Computed properties of MgCu3B (Amm2)

MgCu3B was built from MgRh3B (Amm2) by replacing Rh by Cu.

How was it computed?
Structure relaxed by r2SCAN in our DFT code. Relaxed separately: the hybrid HSE06 (our DFT code).

Computing times, on virtual CPUs of a shared AMD EPYC server
Method | k-points | One run
r2SCAN (our DFT code) | 12×8×8 | 62 s on 1 CPU
SCAN (VASP) | 12×8×8 | not given
TM (VASP) | 12×8×8 | not given
HSE06 (our DFT code) | 10×7×7 | 50 s on 4 CPUs
HISS (our DFT code) | 10×7×7 | 47 s on 4 CPUs
One run is the wall time to compute the 5-atom cell from scratch, at fixed geometry with those k-points, plus any analysis of its bands, orbitals and charges, which differs between methods.

The cell's proportions changed by 34% as it relaxed. A machine-learned potential finds that this structure, once disturbed, distorts and gains at least 55 meV per atom. The plasma energy is the unscreened one, from the bands' slopes on the Fermi surface, which was sampled on a fine grid of its own, and not on the k-mesh. It is not the plasmon's energy, which is shifted by transitions between bands. Among metals that have been measured, Drude fits to optical data mostly come within 10% of such values for simple and noble metals. They are up to about 40% lower for transition metals and their compounds, and lower still for strongly correlated ones. The mean over directions is a root mean square. The product ρλ of resistivity and mean free path follows from the Fermi surface alone, which was sampled on a fine grid of its own, and not on the k-mesh. It assumes one mean free path λ for all electrons, and gives neither ρ nor λ by itself. The smaller it is, the less resistivity a thin film's or wire's surfaces add. As a guide to real films it is rough: among metals that have been measured, fits to resistivity against thickness match it for some, and are larger for most, at times tenfold. The mean over directions is a harmonic one. HSE06 tends to make a metal's bands too wide and its moments too large, so a GGA is often nearer to measurement.

Where are the atoms?
The crystal is orthorhombic (Amm2). Its primitive cell in fractional coordinates:
a, b, c = 3.406, 4.402, 4.402 Å; α, β, γ = 69.99°, 90°, 90°
B 0 0.3009 0.3009
Mg 0 0.9679 0.9679
Cu 0 0.5821 0.5821
Cu 0.5 0.4855 0.0165
Cu 0.5 0.0165 0.4855

What does the calculation predict?
Property | r2SCAN | HSE06
Formation energy (eV/atom) | 0.200 | 0.243
Volume per atom (Å³) | 12.40 | 12.73
Drude plasma energy (mean over directions), in eV | 6.44 | n/a
Resistivity times mean free path, ρλ (mean over directions), in 10⁻¹⁶ Ω m² | 9.59 | n/a

It has no band gap in r2SCAN, and the states at the Fermi level are mainly B p and Cu d. It has none in HSE06 or HISS either. Local-orbital rev-vdW-DF2 in the program CP2K has no result, as it failed a test of convergence.

What is known of its stability?
At 0 K, PBEsol in our DFT code finds it unstable against strain, though HSE06 finds no imaginary vibration at the zone centre. In r2SCAN it is unstable against its elements.